Relaxed structures: La6Cu3Ni

A uniaxial stress strained La6Cu3Ni along [010]. Positive strain is tensile. Indices refer to the conventional cell of the ordered crystal (Amm2). On the tetragonal axes of the simpler crystal in which Ni and Cu aren't told apart, [010] is of the type <110>. The atoms and the rest of the lattice relaxed, so that the only stress is the imposed one.

La6Cu3Ni (Amm2), relaxed in HSE06:
{"group": "Amm2", "cell": {"a": 5.178, "b": 5.186, "c": 20.363}, "sites": [["Cu", "2a", 0, 0, 0.5921], ["Cu", "2b", 0.5, 0, 0.0879], ["Cu", "2b", 0.5, 0, 0.912], ["La", "2a", 0, 0, 0.1772], ["La", "2a", 0, 0, 0.8267], ["La", "2a", 0, 0, 0.9963], ["La", "2b", 0.5, 0, 0.3279], ["La", "2b", 0.5, 0, 0.497], ["La", "2b", 0.5, 0, 0.6756], ["Ni", "2a", 0, 0, 0.4072]]}

La6Cu3Ni (Amm2), relaxed in HSE12s+SOC:
{"group": "Amm2", "cell": {"a": 5.203, "b": 5.207, "c": 20.415}, "sites": [["Cu", "2a", 0, 0, 0.5914], ["Cu", "2b", 0.5, 0, 0.0875], ["Cu", "2b", 0.5, 0, 0.9116], ["La", "2a", 0, 0, 0.1784], ["La", "2a", 0, 0, 0.8256], ["La", "2a", 0, 0, 0.9958], ["La", "2b", 0.5, 0, 0.3267], ["La", "2b", 0.5, 0, 0.4967], ["La", "2b", 0.5, 0, 0.6775], ["Ni", "2a", 0, 0, 0.4089]]}

La6Cu3Ni (Amm2), -0.5% uniaxial strain along [010], relaxed in r2SCAN:
{"group": "Amm2", "cell": {"a": 5.154, "b": 5.12, "c": 20.25}, "sites": [["Cu", "2a", 0, 0, 0.4081], ["Cu", "2b", 0.5, 0, 0.0876], ["Cu", "2b", 0.5, 0, 0.9118], ["La", "2a", 0, 0, 0.0034], ["La", "2a", 0, 0, 0.1725], ["La", "2a", 0, 0, 0.8239], ["La", "2b", 0.5, 0, 0.326], ["La", "2b", 0.5, 0, 0.5024], ["La", "2b", 0.5, 0, 0.6714], ["Ni", "2a", 0, 0, 0.5928]]}

La6Cu3Ni (Amm2), -0.5% uniaxial strain along [010], relaxed in PBEsol:
{"group": "Amm2", "cell": {"a": 5.077, "b": 5.045, "c": 19.357}, "sites": [["Cu", "2a", 0, 0, 0.4059], ["Cu", "2b", 0.5, 0, 0.0914], ["Cu", "2b", 0.5, 0, 0.9086], ["La", "2a", 0, 0, 0.0037], ["La", "2a", 0, 0, 0.1783], ["La", "2a", 0, 0, 0.8182], ["La", "2b", 0.5, 0, 0.3201], ["La", "2b", 0.5, 0, 0.5027], ["La", "2b", 0.5, 0, 0.6775], ["Ni", "2a", 0, 0, 0.5937]]}

La6Cu3Ni (Amm2), -0.5% uniaxial strain along [010], relaxed in HSE06:
{"group": "Amm2", "cell": {"a": 5.19, "b": 5.16, "c": 20.38}, "sites": [["Cu", "2a", 0, 0, 0.408], ["Cu", "2b", 0.5, 0, 0.088], ["Cu", "2b", 0.5, 0, 0.9121], ["La", "2a", 0, 0, 0.004], ["La", "2a", 0, 0, 0.1732], ["La", "2a", 0, 0, 0.8229], ["La", "2b", 0.5, 0, 0.3242], ["La", "2b", 0.5, 0, 0.5027], ["La", "2b", 0.5, 0, 0.6722], ["Ni", "2a", 0, 0, 0.5926]]}

La6Cu3Ni (Amm2), -0.5% uniaxial strain along [010], relaxed in HSE12s+SOC:
{"group": "Amm2", "cell": {"a": 5.214, "b": 5.181, "c": 20.438}, "sites": [["Cu", "2a", 0, 0, 0.4087], ["Cu", "2b", 0.5, 0, 0.0884], ["Cu", "2b", 0.5, 0, 0.9125], ["La", "2a", 0, 0, 0.0044], ["La", "2a", 0, 0, 0.1743], ["La", "2a", 0, 0, 0.8217], ["La", "2b", 0.5, 0, 0.3225], ["La", "2b", 0.5, 0, 0.5031], ["La", "2b", 0.5, 0, 0.6734], ["Ni", "2a", 0, 0, 0.591]]}

La6Cu3Ni (Amm2), +0.5% uniaxial strain along [010], relaxed in r2SCAN:
{"group": "Amm2", "cell": {"a": 5.13, "b": 5.171, "c": 20.2}, "sites": [["Cu", "2a", 0, 0, 0.5921], ["Cu", "2b", 0.5, 0, 0.0882], ["Cu", "2b", 0.5, 0, 0.9125], ["La", "2a", 0, 0, 0.1763], ["La", "2a", 0, 0, 0.8273], ["La", "2a", 0, 0, 0.997], ["La", "2b", 0.5, 0, 0.3287], ["La", "2b", 0.5, 0, 0.4972], ["La", "2b", 0.5, 0, 0.6738], ["Ni", "2a", 0, 0, 0.407]]}

La6Cu3Ni (Amm2), +0.5% uniaxial strain along [010], relaxed in PBEsol:
{"group": "Amm2", "cell": {"a": 5.057, "b": 5.096, "c": 19.296}, "sites": [["Cu", "2a", 0, 0, 0.5942], ["Cu", "2b", 0.5, 0, 0.0915], ["Cu", "2b", 0.5, 0, 0.9086], ["La", "2a", 0, 0, 0.1819], ["La", "2a", 0, 0, 0.8216], ["La", "2a", 0, 0, 0.9967], ["La", "2b", 0.5, 0, 0.3227], ["La", "2b", 0.5, 0, 0.497], ["La", "2b", 0.5, 0, 0.6798], ["Ni", "2a", 0, 0, 0.406]]}

La6Cu3Ni (Amm2), +0.5% uniaxial strain along [010], relaxed in HSE06:
{"group": "Amm2", "cell": {"a": 5.167, "b": 5.212, "c": 20.341}, "sites": [["Cu", "2a", 0, 0, 0.5921], ["Cu", "2b", 0.5, 0, 0.0879], ["Cu", "2b", 0.5, 0, 0.912], ["La", "2a", 0, 0, 0.1772], ["La", "2a", 0, 0, 0.8267], ["La", "2a", 0, 0, 0.9966], ["La", "2b", 0.5, 0, 0.328], ["La", "2b", 0.5, 0, 0.4968], ["La", "2b", 0.5, 0, 0.6756], ["Ni", "2a", 0, 0, 0.4071]]}

La6Cu3Ni (Amm2), +0.5% uniaxial strain along [010], relaxed in HSE12s+SOC:
{"group": "Amm2", "cell": {"a": 5.191, "b": 5.233, "c": 20.396}, "sites": [["Cu", "2a", 0, 0, 0.5914], ["Cu", "2b", 0.5, 0, 0.0875], ["Cu", "2b", 0.5, 0, 0.9116], ["La", "2a", 0, 0, 0.1784], ["La", "2a", 0, 0, 0.8255], ["La", "2a", 0, 0, 0.9961], ["La", "2b", 0.5, 0, 0.3268], ["La", "2b", 0.5, 0, 0.4965], ["La", "2b", 0.5, 0, 0.6773], ["Ni", "2a", 0, 0, 0.4088]]}

La6Cu3Ni (Amm2), +1% uniaxial strain along [010], relaxed in r2SCAN:
{"group": "Amm2", "cell": {"a": 5.119, "b": 5.197, "c": 20.177}, "sites": [["Cu", "2a", 0, 0, 0.5921], ["Cu", "2b", 0.5, 0, 0.0882], ["Cu", "2b", 0.5, 0, 0.9126], ["La", "2a", 0, 0, 0.1763], ["La", "2a", 0, 0, 0.8272], ["La", "2a", 0, 0, 0.9973], ["La", "2b", 0.5, 0, 0.3288], ["La", "2b", 0.5, 0, 0.497], ["La", "2b", 0.5, 0, 0.6737], ["Ni", "2a", 0, 0, 0.4068]]}

La6Cu3Ni (Amm2), +1% uniaxial strain along [010], relaxed in PBEsol:
{"group": "Amm2", "cell": {"a": 5.047, "b": 5.121, "c": 19.263}, "sites": [["Cu", "2a", 0, 0, 0.5943], ["Cu", "2b", 0.5, 0, 0.0915], ["Cu", "2b", 0.5, 0, 0.9086], ["La", "2a", 0, 0, 0.182], ["La", "2a", 0, 0, 0.8215], ["La", "2a", 0, 0, 0.9969], ["La", "2b", 0.5, 0, 0.3227], ["La", "2b", 0.5, 0, 0.4969], ["La", "2b", 0.5, 0, 0.6797], ["Ni", "2a", 0, 0, 0.4059]]}

La6Cu3Ni (Amm2), +1% uniaxial strain along [010], relaxed in HSE06:
{"group": "Amm2", "cell": {"a": 5.155, "b": 5.238, "c": 20.324}, "sites": [["Cu", "2a", 0, 0, 0.5922], ["Cu", "2b", 0.5, 0, 0.0879], ["Cu", "2b", 0.5, 0, 0.912], ["La", "2a", 0, 0, 0.1773], ["La", "2a", 0, 0, 0.8266], ["La", "2a", 0, 0, 0.9969], ["La", "2b", 0.5, 0, 0.3281], ["La", "2b", 0.5, 0, 0.4966], ["La", "2b", 0.5, 0, 0.6754], ["Ni", "2a", 0, 0, 0.407]]}

La6Cu3Ni (Amm2), +1% uniaxial strain along [010], relaxed in HSE12s+SOC:
{"group": "Amm2", "cell": {"a": 5.18, "b": 5.259, "c": 20.378}, "sites": [["Cu", "2a", 0, 0, 0.5915], ["Cu", "2b", 0.5, 0, 0.0875], ["Cu", "2b", 0.5, 0, 0.9116], ["La", "2a", 0, 0, 0.1785], ["La", "2a", 0, 0, 0.8255], ["La", "2a", 0, 0, 0.9963], ["La", "2b", 0.5, 0, 0.327], ["La", "2b", 0.5, 0, 0.4963], ["La", "2b", 0.5, 0, 0.6772], ["Ni", "2a", 0, 0, 0.4087]]}

La6Cu3Ni (Amm2), +1% uniaxial strain along [010], other dimensions held, relaxed in r2SCAN:
{"group": "Amm2", "cell": {"a": 5.143, "b": 5.197, "c": 20.223}, "sites": [["Cu", "2a", 0, 0, 0.592], ["Cu", "2b", 0.5, 0, 0.088], ["Cu", "2b", 0.5, 0, 0.9128], ["La", "2a", 0, 0, 0.1759], ["La", "2a", 0, 0, 0.8277], ["La", "2a", 0, 0, 0.9972], ["La", "2b", 0.5, 0, 0.3292], ["La", "2b", 0.5, 0, 0.4971], ["La", "2b", 0.5, 0, 0.6733], ["Ni", "2a", 0, 0, 0.4068]]}

La6Cu3Ni (Amm2), +1% uniaxial strain along [010], other dimensions held, relaxed in PBEsol:
{"group": "Amm2", "cell": {"a": 5.067, "b": 5.121, "c": 19.327}, "sites": [["Cu", "2a", 0, 0, 0.5941], ["Cu", "2b", 0.5, 0, 0.0912], ["Cu", "2b", 0.5, 0, 0.9089], ["La", "2a", 0, 0, 0.1814], ["La", "2a", 0, 0, 0.822], ["La", "2a", 0, 0, 0.9968], ["La", "2b", 0.5, 0, 0.3232], ["La", "2b", 0.5, 0, 0.497], ["La", "2b", 0.5, 0, 0.6793], ["Ni", "2a", 0, 0, 0.4061]]}

La6Cu3Ni (Amm2), +1% uniaxial strain along [010], other dimensions held, relaxed in HSE06:
{"group": "Amm2", "cell": {"a": 5.178, "b": 5.238, "c": 20.359}, "sites": [["Cu", "2a", 0, 0, 0.5922], ["Cu", "2b", 0.5, 0, 0.088], ["Cu", "2b", 0.5, 0, 0.9121], ["La", "2a", 0, 0, 0.1771], ["La", "2a", 0, 0, 0.8268], ["La", "2a", 0, 0, 0.9968], ["La", "2b", 0.5, 0, 0.3283], ["La", "2b", 0.5, 0, 0.4967], ["La", "2b", 0.5, 0, 0.6752], ["Ni", "2a", 0, 0, 0.4069]]}
